Relaxed structures: BaTiPb2O6

In BaTiPb2O6, every Ti atom was replaced by Zr or Hf. Each began in the structure of BaTiPb2O6, and the atoms and the lattice relaxed within its symmetry.

BaTiPb2O6 (P4mm), relaxed in HSE06 (our DFT code):
{"group": "P4mm", "cell": {"a": 3.968, "c": 9.347}, "sites": [["Ba", "1b", 0.5, 0.5, 0.2683], ["O", "1a", 0, 0, 0.1969], ["O", "1a", 0, 0, 0.7636], ["O", "2c", 0, 0.5, 0.4651], ["O", "2c", 0, 0.5, 0.9834], ["Pb", "1a", 0, 0, 0.5432], ["Pb", "1b", 0.5, 0.5, 0.8193], ["Ti", "1a", 0, 0, 0.0118]]}

BaTiPb2O6 (P4mm), relaxed in BLYP (VASP):
{"group": "P4mm", "cell": {"a": 4.02, "c": 10.181}, "sites": [["Ba", "1b", 0.5, 0.5, 0.2793], ["O", "1a", 0, 0, 0.1918], ["O", "1a", 0, 0, 0.7554], ["O", "2c", 0, 0.5, 0.4575], ["O", "2c", 0, 0.5, 0.9828], ["Pb", "1a", 0, 0, 0.5458], ["Pb", "1b", 0.5, 0.5, 0.8278], ["Ti", "1a", 0, 0, 0.0191]]}

BaTiPb2O6 (P4mm), relaxed in mBEEF (VASP):
{"group": "P4mm", "cell": {"a": 3.99, "c": 9.448}, "sites": [["Ba", "1b", 0.5, 0.5, 0.2693], ["O", "1a", 0, 0, 0.194], ["O", "1a", 0, 0, 0.7652], ["O", "2c", 0, 0.5, 0.4646], ["O", "2c", 0, 0.5, 0.9829], ["Pb", "1a", 0, 0, 0.5455], ["Pb", "1b", 0.5, 0.5, 0.8212], ["Ti", "1a", 0, 0, 0.0098]]}

BaTiPb2O6 (P4mm), relaxed in PBEsol0 (our DFT code):
{"group": "P4mm", "cell": {"a": 3.949, "c": 9.055}, "sites": [["Ba", "1b", 0.5, 0.5, 0.2629], ["O", "1a", 0, 0, 0.2021], ["O", "1a", 0, 0, 0.767], ["O", "2c", 0, 0.5, 0.4649], ["O", "2c", 0, 0.5, 0.9852], ["Pb", "1a", 0, 0, 0.5401], ["Pb", "1b", 0.5, 0.5, 0.8167], ["Ti", "1a", 0, 0, 0.0109]]}

BaZrPb2O6 (P4mm), unstable to distortion according to a learned potential, relaxed in PBEsol0 (our DFT code):
{"group": "P4mm", "cell": {"a": 4.173, "c": 8.402}, "sites": [["Ba", "1b", 0.5, 0.5, 0.27], ["O", "1a", 0, 0, 0.2407], ["O", "1a", 0, 0, 0.7551], ["O", "2c", 0, 0.5, 0.4824], ["O", "2c", 0, 0.5, 0.9864], ["Pb", "1a", 0, 0, 0.5069], ["Pb", "1b", 0.5, 0.5, 0.7877], ["Zr", "1a", 0, 0, 0.002]]}

BaHfPb2O6 (P4mm), unstable to distortion according to a learned potential, relaxed in HSE06 (our DFT code):
{"group": "P4mm", "cell": {"a": 4.194, "c": 8.487}, "sites": [["Ba", "1b", 0.5, 0.5, 0.2693], ["Hf", "1a", 0, 0, 0.0019], ["O", "1a", 0, 0, 0.2386], ["O", "1a", 0, 0, 0.7559], ["O", "2c", 0, 0.5, 0.482], ["O", "2c", 0, 0.5, 0.987], ["Pb", "1a", 0, 0, 0.5076], ["Pb", "1b", 0.5, 0.5, 0.7886]]}

BaHfPb2O6 (P4mm), unstable to distortion according to a learned potential, relaxed in PBEsol (our DFT code):
{"group": "P4mm", "cell": {"a": 4.182, "c": 8.546}, "sites": [["Ba", "1b", 0.5, 0.5, 0.2686], ["Hf", "1a", 0, 0, 0.0049], ["O", "1a", 0, 0, 0.2374], ["O", "1a", 0, 0, 0.7595], ["O", "2c", 0, 0.5, 0.4736], ["O", "2c", 0, 0.5, 0.9881], ["Pb", "1a", 0, 0, 0.5109], ["Pb", "1b", 0.5, 0.5, 0.7953]]}

BaHfPb2O6 (P4mm), unstable to distortion according to a learned potential, relaxed in r2SCAN (our DFT code):
{"group": "P4mm", "cell": {"a": 4.201, "c": 8.508}, "sites": [["Ba", "1b", 0.5, 0.5, 0.2667], ["Hf", "1a", 0, 0, 0.0023], ["O", "1a", 0, 0, 0.2383], ["O", "1a", 0, 0, 0.7576], ["O", "2c", 0, 0.5, 0.4814], ["O", "2c", 0, 0.5, 0.9882], ["Pb", "1a", 0, 0, 0.5082], ["Pb", "1b", 0.5, 0.5, 0.7878]]}

BaHfPb2O6 (P4mm), unstable to distortion according to a learned potential, relaxed in PBEsol0 (our DFT code):
{"group": "P4mm", "cell": {"a": 4.16, "c": 8.39}, "sites": [["Ba", "1b", 0.5, 0.5, 0.2679], ["Hf", "1a", 0, 0, 0.0017], ["O", "1a", 0, 0, 0.2402], ["O", "1a", 0, 0, 0.7559], ["O", "2c", 0, 0.5, 0.4835], ["O", "2c", 0, 0.5, 0.9874], ["Pb", "1a", 0, 0, 0.5067], ["Pb", "1b", 0.5, 0.5, 0.7858]]}
